Relaxed structures: BaCu2S2

Shear strain was applied to BaCu2S2 between [001] and [100]. The strain is the decrease of the right angle between them, in hundredths of a radian. Indices refer to the conventional cell of the ordered crystal (I4/mmm). Only the atoms relaxed in the strained cells.

BaCu2S2 (I4/mmm), relaxed in LDA (GPAW):
{"group": "I4/mmm", "cell": {"a": 3.813, "c": 12.315}, "sites": [["Ba", "2a", 0, 0, 0], ["Cu", "4d", 0, 0.5, 0.25], ["S", "4e", 0, 0, 0.3606]]}

BaCu2S2 (I4/mmm), +1.8% shear strain between [001] and [100], relaxed in PBEsol (VASP):
{"group": "C2/m", "cell": {"a": 12.921, "b": 3.84, "c": 3.84, "beta": 106.26}, "sites": [["Ba", "2a", 0, 0, 0], ["Cu", "4i", 0.25, 0.5, 0.2479], ["S", "4i", 0.1388, 0.5, 0.6409]]}

BaCu2S2 (I4/mmm), +1.8% shear strain between [001] and [100], relaxed in r2SCAN (VASP):
{"group": "C2/m", "cell": {"a": 13.153, "b": 3.888, "c": 3.888, "beta": 106.16}, "sites": [["Ba", "2a", 0, 0, 0], ["Cu", "4i", 0.25, 0, 0.7512], ["S", "4i", 0.14, 0.5, 0.6427]]}

BaCu2S2 (I4/mmm), +3.6% shear strain between [001] and [100], relaxed in PBEsol (VASP):
{"group": "C2/m", "cell": {"a": 12.856, "b": 3.84, "c": 3.841, "beta": 105.31}, "sites": [["Ba", "2a", 0, 0, 0], ["Cu", "4i", 0.25, 0.5, 0.2458], ["S", "4i", 0.1388, 0.5, 0.6432]]}

BaCu2S2 (I4/mmm), +3.6% shear strain between [001] and [100], relaxed in r2SCAN (VASP):
{"group": "C2/m", "cell": {"a": 13.087, "b": 3.888, "c": 3.888, "beta": 105.21}, "sites": [["Ba", "2a", 0, 0, 0], ["Cu", "4i", 0.25, 0, 0.7558], ["S", "4i", 0.1401, 0.5, 0.6439]]}

BaCu2S2 (I4/mmm), +5.4% shear strain between [001] and [100], relaxed in PBEsol (VASP):
{"group": "C2/m", "cell": {"a": 12.792, "b": 3.84, "c": 3.841, "beta": 104.36}, "sites": [["Ba", "2a", 0, 0, 0], ["Cu", "4i", 0.2499, 0.5, 0.2433], ["S", "4i", 0.1389, 0.5, 0.6453]]}

BaCu2S2 (I4/mmm), +5.4% shear strain between [001] and [100], relaxed in LDA (GPAW):
{"group": "C2/m", "cell": {"a": 12.698, "b": 3.813, "c": 3.814, "beta": 104.36}, "sites": [["Ba", "2a", 0, 0, 0], ["Cu", "4i", 0.2499, 0.5, 0.2417], ["S", "4i", 0.1396, 0.5, 0.6445]]}

BaCu2S2 (I4/mmm), +5.4% shear strain between [001] and [100], relaxed in r2SCAN (VASP):
{"group": "C2/m", "cell": {"a": 13.022, "b": 3.888, "c": 3.889, "beta": 104.26}, "sites": [["Ba", "2a", 0, 0, 0], ["Cu", "4i", 0.25, 0.5, 0.2408], ["S", "4i", 0.1402, 0.5, 0.6456]]}
